Relaxed structures: Ba2ZnBiSb

Biaxial strain was applied to Ba2ZnBiSb in the (100) plane. Positive strain is tensile. Indices refer to the conventional cell of the ordered crystal (Ima2). The atoms and the rest of the lattice relaxed, so that the only stress is the imposed one.

Ba2ZnBiSb (Ima2), -1.2% biaxial strain in the (100) plane, relaxed in PBE (VASP):
{"group": "Ima2", "cell": {"a": 7.175, "b": 14.258, "c": 7.253}, "sites": [["Ba", "4b", 0.25, 0.1374, 0.4554], ["Ba", "4b", 0.25, 0.634, 0.5446], ["Bi", "4b", 0.25, 0.6143, 0.0402], ["Sb", "4b", 0.25, 0.1112, 0.9562], ["Zn", "4a", 0, 0, 0.7536]]}

Ba2ZnBiSb (Ima2), +1.2% biaxial strain in the (100) plane, relaxed in PBE (VASP):
{"group": "Ima2", "cell": {"a": 7.097, "b": 14.604, "c": 7.43}, "sites": [["Ba", "4b", 0.25, 0.1368, 0.457], ["Ba", "4b", 0.25, 0.6333, 0.5433], ["Bi", "4b", 0.25, 0.6137, 0.0414], ["Sb", "4b", 0.25, 0.1103, 0.9547], ["Zn", "4a", 0, 0, 0.7536]]}

Ba2ZnBiSb (Ima2), +2.4% biaxial strain in the (100) plane, relaxed in PBE (VASP):
{"group": "Ima2", "cell": {"a": 7.061, "b": 14.777, "c": 7.518}, "sites": [["Ba", "4b", 0.25, 0.1364, 0.4581], ["Ba", "4b", 0.25, 0.6328, 0.5426], ["Bi", "4b", 0.25, 0.6133, 0.0421], ["Sb", "4b", 0.25, 0.1097, 0.9537], ["Zn", "4a", 0, 0, 0.7535]]}

Ba2ZnBiSb (Ima2), +2.4% biaxial strain in the (100) plane, other dimensions held, relaxed in PBE (VASP):
{"group": "Ima2", "cell": {"a": 7.135, "b": 14.777, "c": 7.518}, "sites": [["Ba", "4b", 0.25, 0.1363, 0.4591], ["Ba", "4b", 0.25, 0.6327, 0.5419], ["Bi", "4b", 0.25, 0.6131, 0.0423], ["Sb", "4b", 0.25, 0.1095, 0.9532], ["Zn", "4a", 0, 0, 0.7535]]}
